Crystal record: PtNiCuAl3 (P4mm)

The starting structure is that of NiAl (Pm-3m), with 1/3 of the Ni replaced by Pt and 1/3 of the Ni replaced by Cu in one ordered arrangement.

The geometry is from r2SCAN (VASP, 500 eV cutoff) under symmetry constraints. Values from the machine-learned potential SevenNet-l3i5 follow a separate relaxation.

Computing times, on virtual CPUs of a shared Intel Xeon server
Method | k-points | One run
r2SCAN (VASP) | 13×13×5 | not given
r2SCAN (GPAW) | 13×13×5 | 2.6 min on 6 CPUs
SevenNet-l3i5 | n/a | under 1 s on 1 CPU
One run is the wall time to compute the 6-atom cell from scratch, at fixed geometry with those k-points, plus any analysis of its bands, orbitals and charges, which differs between methods.

The properties listed below are for a state with no moment on Ni. The density of states is a broadened average over interpolated bands, and can be 20% or more from the value at the Fermi level itself.

The crystal is tetragonal (P4mm). Its primitive cell in POSCAR format:
PtNiCuAl3
1.0
2.9869 0 0
0 -2.9869 0
0 0 -8.7588
Al Ni Cu Pt
3 1 1 1
Direct
0.5 0.5 0.8172
0.5 0.5 0.5085
0.5 0.5 0.1735
0 0 0.6613
0 0 0.3421
0 0 0.9974

Property | r2SCAN | SevenNet-l3i5
Formation energy (eV/atom) | −0.647 | −0.625
Volume per atom (Å³) | 13.02 | 13.41
Density of states at E_F (states/eV per atom) | 0.28 | n/a

It has no band gap in r2SCAN. The force field EAM has no result, as it relaxes the parent to another structure.

At 0 K, SevenNet-l3i5 finds it unstable against strain.